CoCuGa6 (P-6m2)

This crystal was derived from IrCuAl6 (P-6m2; itself made from IrAl3 by substitution) by replacing Al by Ga, then replacing Ir by Co.

VASP relaxed the cell in PBEsol, with PBE PAW potentials (Co, Cu, Ga_d), a 500 eV cutoff, Gaussian smearing of 0.1 eV. A copy was also relaxed with the machine-learned potential PET-OMat-S.

Computing times, on virtual CPUs of a shared server
Method | k-points | One run
PBEsol (VASP) | 9×9×4 | 2.8 min on 1 CPU
PET-OMat-S | n/a | under 1 s on 1 CPU
One run is the wall time to compute the 8-atom cell from scratch, at fixed geometry with those k-points, plus any analysis of its bands, orbitals and charges, which differs between methods.

A machine-learned potential finds that this structure, once disturbed, distorts and gains at least 92 meV per atom. The density of states is a broadened average over interpolated bands, and can be 20% or more from the value at the Fermi level itself. In a related crystal, the density of states at E_F still moved on a denser k-mesh. The properties listed below are for a state with no moment on Co.

data_CoCuGa6
_symmetry_space_group_name_H-M 'P-6m2'
_symmetry_Int_Tables_number 187
_cell_length_a 4.196
_cell_length_b 4.196
_cell_length_c 7.988
_cell_angle_alpha 90
_cell_angle_beta 90
_cell_angle_gamma 120
loop_
_atom_site_label
_atom_site_fract_x
_atom_site_fract_y
_atom_site_fract_z
Ga1 0.3333 0.6667 0
Ga2 0.3333 0.6667 0.5
Ga3 0.6667 0.3333 0.3323
Ga4 0 0 0.1853
Cu1 0.6667 0.3333 0
Co1 0 0 0.5

At 0 K, PET-OMat-S finds it unstable against strain.

Property | Method and value
Formation energy (eV/atom) | PBEsol gives −0.036, PET-OMat-S gives −0.014
Volume per atom (Å³) | PBEsol gives 15.23, PET-OMat-S gives 16.04
Density of states at E_F (states/eV per atom) | PBEsol gives 0.43

It has no band gap in PBEsol, and the states at the Fermi level are mainly Co d and Ga s.